Relaxed structures: Ta2WMo

In Ta2WMo, every Ta atom was replaced by Al, V or Nb. Each began in the structure of Ta2WMo, and the atoms and the lattice relaxed within its symmetry.

Ta2WMo (Fm-3m), relaxed in optB86b-vdW (VASP):
{"group": "Fm-3m", "cell": {"a": 6.44}, "sites": [["Mo", "4b", 0, 0, 0.5], ["Ta", "8c", 0.25, 0.25, 0.25], ["W", "4a", 0, 0, 0]]}

Al2WMo (Fm-3m), unstable to distortion according to a learned potential, relaxed in r2SCAN (our DFT code):
{"group": "Fm-3m", "cell": {"a": 6.22}, "sites": [["Al", "8c", 0.25, 0.25, 0.25], ["Mo", "4b", 0, 0, 0.5], ["W", "4a", 0, 0, 0]]}

Al2WMo (Fm-3m), unstable to distortion according to a learned potential, relaxed in PBEsol (our DFT code):
{"group": "Fm-3m", "cell": {"a": 6.202}, "sites": [["Al", "8c", 0.25, 0.25, 0.25], ["Mo", "4b", 0, 0, 0.5], ["W", "4a", 0, 0, 0]]}

Al2WMo (Fm-3m), unstable to distortion according to a learned potential, relaxed in optB86b-vdW (VASP):
{"group": "Fm-3m", "cell": {"a": 6.231}, "sites": [["Al", "8c", 0.25, 0.25, 0.25], ["Mo", "4b", 0, 0, 0.5], ["W", "4a", 0, 0, 0]]}

Al2WMo (Fm-3m), unstable to distortion according to a learned potential, relaxed in OFR2 (VASP):
{"group": "Fm-3m", "cell": {"a": 6.202}, "sites": [["Al", "8c", 0.25, 0.25, 0.25], ["Mo", "4b", 0, 0, 0.5], ["W", "4a", 0, 0, 0]]}

Al2WMo (Fm-3m), unstable to distortion according to a learned potential, relaxed in HSE06 (our DFT code):
{"group": "Fm-3m", "cell": {"a": 6.206}, "sites": [["Al", "8c", 0.25, 0.25, 0.25], ["Mo", "4b", 0, 0, 0.5], ["W", "4a", 0, 0, 0]]}

V2WMo (Fm-3m), relaxed in r2SCAN (our DFT code):
{"group": "Fm-3m", "cell": {"a": 6.123}, "sites": [["Mo", "4b", 0, 0, 0.5], ["V", "8c", 0.25, 0.25, 0.25], ["W", "4a", 0, 0, 0]]}

V2WMo (Fm-3m), relaxed in optB86b-vdW (VASP):
{"group": "Fm-3m", "cell": {"a": 6.116}, "sites": [["Mo", "4b", 0, 0, 0.5], ["V", "8c", 0.25, 0.25, 0.25], ["W", "4a", 0, 0, 0]]}

V2WMo (Fm-3m), relaxed in OFR2 (VASP):
{"group": "Fm-3m", "cell": {"a": 6.102}, "sites": [["Mo", "4b", 0, 0, 0.5], ["V", "8c", 0.25, 0.25, 0.25], ["W", "4a", 0, 0, 0]]}

V2WMo (Fm-3m), relaxed in HSE06 (our DFT code):
{"group": "Fm-3m", "cell": {"a": 6.098}, "sites": [["Mo", "4b", 0, 0, 0.5], ["V", "8c", 0.25, 0.25, 0.25], ["W", "4a", 0, 0, 0]]}

Nb2WMo (Fm-3m), relaxed in OFR2 (VASP):
{"group": "Fm-3m", "cell": {"a": 6.415}, "sites": [["Mo", "4b", 0, 0, 0.5], ["Nb", "8c", 0.25, 0.25, 0.25], ["W", "4a", 0, 0, 0]]}

V2WMo (Fm-3m), held on the lattice of Ta2WMo, relaxed in r2SCAN (our DFT code):
{"group": "Fm-3m", "cell": {"a": 6.443}, "sites": [["Mo", "4b", 0, 0, 0.5], ["V", "8c", 0.25, 0.25, 0.25], ["W", "4a", 0, 0, 0]]}

V2WMo (Fm-3m), held on the lattice of Ta2WMo, relaxed in PBEsol (our DFT code):
{"group": "Fm-3m", "cell": {"a": 6.405}, "sites": [["Mo", "4b", 0, 0, 0.5], ["V", "8c", 0.25, 0.25, 0.25], ["W", "4a", 0, 0, 0]]}

V2WMo (Fm-3m), held on the lattice of Ta2WMo, relaxed in optB86b-vdW (VASP):
{"group": "Fm-3m", "cell": {"a": 6.44}, "sites": [["Mo", "4b", 0, 0, 0.5], ["V", "8c", 0.25, 0.25, 0.25], ["W", "4a", 0, 0, 0]]}

V2WMo (Fm-3m), held on the lattice of Ta2WMo, relaxed in OFR2 (VASP):
{"group": "Fm-3m", "cell": {"a": 6.42}, "sites": [["Mo", "4b", 0, 0, 0.5], ["V", "8c", 0.25, 0.25, 0.25], ["W", "4a", 0, 0, 0]]}

V2WMo (Fm-3m), held on the lattice of Ta2WMo, relaxed in HSE06 (our DFT code):
{"group": "Fm-3m", "cell": {"a": 6.433}, "sites": [["Mo", "4b", 0, 0, 0.5], ["V", "8c", 0.25, 0.25, 0.25], ["W", "4a", 0, 0, 0]]}
